Relaxed structures: WO2

Hydrostatic pressure was applied to WO2. The atoms and the lattice relaxed at each pressure.

WO2 (P42/mnm), relaxed in SCAN (VASP):
{"group": "P4_2/mnm", "cell": {"a": 4.963, "c": 2.658}, "sites": [["O", "4f", 0.2208, 0.7792, 0.5], ["W", "2a", 0, 0, 0]]}

WO2 (P42/mnm), relaxed in optB88-vdW (SIESTA):
{"group": "P4_2/mnm", "cell": {"a": 4.992, "c": 2.716}, "sites": [["O", "4f", 0.2192, 0.7808, 0.5], ["W", "2a", 0, 0, 0]]}

WO2 (P42/mnm), at 1.5 GPa, relaxed in r2SCAN (VASP):
{"group": "P4_2/mnm", "cell": {"a": 4.972, "c": 2.681}, "sites": [["O", "4f", 0.2203, 0.7797, 0.5], ["W", "2a", 0, 0, 0]]}

WO2 (P42/mnm), at 1.5 GPa, relaxed in PBEsol (GPAW):
{"group": "P4_2/mnm", "cell": {"a": 4.947, "c": 2.67}, "sites": [["O", "4f", 0.2196, 0.7804, 0.5], ["W", "2a", 0, 0, 0]]}

WO2 (P42/mnm), at 1.5 GPa, relaxed in LDA (VASP):
{"group": "P4_2/mnm", "cell": {"a": 4.932, "c": 2.655}, "sites": [["O", "4f", 0.2195, 0.7805, 0.5], ["W", "2a", 0, 0, 0]]}

WO2 (P42/mnm), at 1.5 GPa, relaxed in OFR2 (VASP):
{"group": "P4_2/mnm", "cell": {"a": 4.967, "c": 2.673}, "sites": [["O", "4f", 0.2202, 0.7798, 0.5], ["W", "2a", 0, 0, 0]]}

WO2 (P42/mnm), at 1.5 GPa, relaxed in SCAN (VASP):
{"group": "P4_2/mnm", "cell": {"a": 4.956, "c": 2.653}, "sites": [["O", "4f", 0.2209, 0.7791, 0.5], ["W", "2a", 0, 0, 0]]}

WO2 (P42/mnm), at 1.5 GPa, relaxed in optB88-vdW (SIESTA):
{"group": "P4_2/mnm", "cell": {"a": 4.985, "c": 2.71}, "sites": [["O", "4f", 0.2193, 0.7807, 0.5], ["W", "2a", 0, 0, 0]]}

WO2 (P42/mnm), at 3 GPa, relaxed in r2SCAN (VASP):
{"group": "P4_2/mnm", "cell": {"a": 4.965, "c": 2.676}, "sites": [["O", "4f", 0.2204, 0.7796, 0.5], ["W", "2a", 0, 0, 0]]}

WO2 (P42/mnm), at 3 GPa, relaxed in PBEsol (GPAW):
{"group": "P4_2/mnm", "cell": {"a": 4.94, "c": 2.665}, "sites": [["O", "4f", 0.2197, 0.7803, 0.5], ["W", "2a", 0, 0, 0]]}

WO2 (P42/mnm), at 3 GPa, relaxed in LDA (VASP):
{"group": "P4_2/mnm", "cell": {"a": 4.926, "c": 2.651}, "sites": [["O", "4f", 0.2196, 0.7804, 0.5], ["W", "2a", 0, 0, 0]]}

WO2 (P42/mnm), at 3 GPa, relaxed in OFR2 (VASP):
{"group": "P4_2/mnm", "cell": {"a": 4.96, "c": 2.668}, "sites": [["O", "4f", 0.2202, 0.7798, 0.5], ["W", "2a", 0, 0, 0]]}

WO2 (P42/mnm), at 3 GPa, relaxed in SCAN (VASP):
{"group": "P4_2/mnm", "cell": {"a": 4.95, "c": 2.648}, "sites": [["O", "4f", 0.221, 0.779, 0.5], ["W", "2a", 0, 0, 0]]}

WO2 (P42/mnm), at 3 GPa, relaxed in optB88-vdW (SIESTA):
{"group": "P4_2/mnm", "cell": {"a": 4.977, "c": 2.705}, "sites": [["O", "4f", 0.2194, 0.7806, 0.5], ["W", "2a", 0, 0, 0]]}

WO2 (P42/mnm), at 4.5 GPa, relaxed in r2SCAN (VASP):
{"group": "P4_2/mnm", "cell": {"a": 4.958, "c": 2.671}, "sites": [["O", "4f", 0.2205, 0.7795, 0.5], ["W", "2a", 0, 0, 0]]}

WO2 (P42/mnm), at 4.5 GPa, relaxed in PBEsol (GPAW):
{"group": "P4_2/mnm", "cell": {"a": 4.933, "c": 2.66}, "sites": [["O", "4f", 0.2197, 0.7803, 0.5], ["W", "2a", 0, 0, 0]]}

WO2 (P42/mnm), at 4.5 GPa, relaxed in LDA (VASP):
{"group": "P4_2/mnm", "cell": {"a": 4.919, "c": 2.646}, "sites": [["O", "4f", 0.2197, 0.7803, 0.5], ["W", "2a", 0, 0, 0]]}

WO2 (P42/mnm), at 4.5 GPa, relaxed in OFR2 (VASP):
{"group": "P4_2/mnm", "cell": {"a": 4.953, "c": 2.664}, "sites": [["O", "4f", 0.2203, 0.7797, 0.5], ["W", "2a", 0, 0, 0]]}

WO2 (P42/mnm), at 4.5 GPa, relaxed in SCAN (VASP):
{"group": "P4_2/mnm", "cell": {"a": 4.944, "c": 2.644}, "sites": [["O", "4f", 0.221, 0.779, 0.5], ["W", "2a", 0, 0, 0]]}

WO2 (P42/mnm), at 4.5 GPa, relaxed in optB88-vdW (SIESTA):
{"group": "P4_2/mnm", "cell": {"a": 4.97, "c": 2.7}, "sites": [["O", "4f", 0.2194, 0.7806, 0.5], ["W", "2a", 0, 0, 0]]}
